Relaxed structures: WTe2

Sheets with different numbers of (001) layers were taken from layered WTe2, stacked as in the bulk. Each sheet stands free in vacuum, and its atoms and in-plane lattice relaxed.

WTe2 (Pmn21), relaxed in PBE+D3(BJ) (VASP):
{"group": "Pmn2_1", "cell": {"a": 3.488, "b": 6.267, "c": 13.572}, "sites": [["Te", "2a", 0, 0.2084, 0.4012], ["Te", "2a", 0, 0.2982, 0.8532], ["Te", "2a", 0, 0.6451, 0.1137], ["Te", "2a", 0, 0.858, 0.662], ["W", "2a", 0, 0.0406, 0.0156], ["W", "2a", 0, 0.6038, 0.4995]]}

A sheet of WTe2 (Pmn21), 1 layer, relaxed in PBE+D3(BJ) (VASP):
6
Lattice="3.4528 0 0 0 6.2637 0 0 0 17.1887" pbc="T T F"
Te 0 4.389 6.495
Te 1.726 1.309 7.107
W 1.726 3.767 8.492
W 0 6.003 8.695
Te 0 2.198 10.08
Te 1.726 5.381 10.692

A sheet of WTe2 (Pmn21), 2 layers, relaxed in PBE+D3(BJ) (VASP):
12
Lattice="3.4637 0 0 0 6.2598 0 0 0 23.9757" pbc="T T F"
Te 0 4.402 6.456
Te 1.732 1.313 7.066
W 1.732 3.778 8.446
W 0 6.011 8.663
Te 0 2.217 10.01
Te 1.732 5.372 10.656
Te 1.732 1.868 13.32
Te 0 4.944 13.961
W 0 2.483 15.316
W 1.732 0.251 15.524
Te 1.732 4.049 16.908
Te 0 0.87 17.518
